Relaxed structures: W3MoTe8

Hydrostatic pressure was applied to W3MoTe8. The atoms and the lattice relaxed at each pressure.

W3MoTe8 (Pm), at 4 GPa, relaxed in PBE+D3(BJ) (VASP):
{"group": "Pm", "cell": {"a": 6.224, "b": 3.446, "c": 12.899, "beta": 90.12}, "sites": [["Mo", "1b", 0.3882, 0.5, 0.9997], ["Te", "1a", 0.2196, 0, 0.3971], ["Te", "1a", 0.2882, 0, 0.8473], ["Te", "1a", 0.6358, 0, 0.1173], ["Te", "1a", 0.8671, 0, 0.6694], ["Te", "1b", 0.1347, 0.5, 0.1681], ["Te", "1b", 0.3655, 0.5, 0.618], ["Te", "1b", 0.7102, 0.5, 0.3459], ["Te", "1b", 0.7787, 0.5, 0.8972], ["W", "1a", 0.0274, 0, 0.0153], ["W", "1a", 0.6134, 0, 0.4996], ["W", "1b", 0.9712, 0.5, 0.5158]]}

W3MoTe8 (Pm), at 8 GPa, relaxed in PBE+D3(BJ) (VASP):
{"group": "Pm", "cell": {"a": 6.17, "b": 3.405, "c": 12.615, "beta": 90.09}, "sites": [["Mo", "1b", 0.3848, 0.5, 0.9997], ["Te", "1a", 0.2248, 0, 0.3947], ["Te", "1a", 0.285, 0, 0.8442], ["Te", "1a", 0.6314, 0, 0.1196], ["Te", "1a", 0.8694, 0, 0.6726], ["Te", "1b", 0.1323, 0.5, 0.1713], ["Te", "1b", 0.3694, 0.5, 0.6203], ["Te", "1b", 0.714, 0.5, 0.3426], ["Te", "1b", 0.7736, 0.5, 0.895], ["W", "1a", 0.022, 0, 0.0154], ["W", "1a", 0.6167, 0, 0.4994], ["W", "1b", 0.9765, 0.5, 0.5158]]}
